Crystal record: Mg6La4CuAg (Fmm2)

Mg6La4CuAg was derived from Mg3La2Ag (Pmm2) by replacing 50% of the Ag by Cu in an ordered pattern.

Method
The geometry is from r2SCAN (our DFT code, 500 eV cutoff) under symmetry constraints. Values from the hybrid HSE06 (our DFT code), PBEsol (our DFT code) and the machine-learned potential PET-OMAD-S follow a separate relaxation.

Computing times, on virtual CPUs of a shared AMD EPYC server
Method | k-points | One run
r2SCAN (our DFT code) | 6×6×6 | 2.7 min on 1 CPU
PBEsol (our DFT code) | 6×6×6 | 2 min on 1 CPU
rSCAN (VASP) | 6×6×6 | not given
HSE03 (our DFT code) | 6×6×6 | 68 s on 12 CPUs
HSE06 (our DFT code) | 6×6×6 | 82 s on 12 CPUs
PET-OMAD-S | n/a | under 1 s on 1 CPU
One run is the wall time to compute the 12-atom cell from scratch, at fixed geometry with those k-points, plus any analysis of its bands, orbitals and charges, which differs between methods.

HSE06 tends to make a metal's bands too wide and its moments too large, so a GGA is often nearer to measurement. The density of states is a broadened average over interpolated bands, and can be 20% or more from the value at the Fermi level itself.

Structure
The crystal is orthorhombic (Fmm2). Its primitive cell in extended XYZ format, in Å:
12
Lattice="-3.4349 5.1811 0 -3.4349 -5.1811 0 3.4349 0 8.9751" pbc="T T T"
Mg -5.152 0.024 2.877
Mg -1.717 -0.024 2.877
Mg 1.717 -0.014 5.91
Mg -1.717 0.014 5.91
Mg -1.717 -2.591 7.402
Mg -1.717 2.591 7.469
Cu -1.717 -2.591 1.393
Ag -1.717 2.591 1.365
La 0 0 0.047
La -3.435 0 0.047
La -3.414 -2.591 4.218
La -3.456 2.591 4.218

Stability
At 0 K, r2SCAN finds no imaginary vibration at the zone centre, though PET-OMAD-S finds a vibration that is very soft or unstable.

Properties
Property | r2SCAN | HSE06 | PBEsol | PET-OMAD-S
Formation energy (eV/atom) | −0.097 | −0.128 | −0.086 | −0.116
Volume per atom (Å³) | 26.62 | 26.99 | 25.42 | 25.40
Bulk modulus (GPa) | n/a | 36 | 40 | n/a
Density of states within 0.4 eV of E_F (states/eV per atom) | 0.78 | 0.68 | 0.84 | n/a
Shear modulus (GPa) | n/a | 19 | 20 | n/a
Debye temperature from elasticity (K) | n/a | 227 | 232 | n/a

It has no band gap in r2SCAN. It has none in HSE03 or HSE06 either.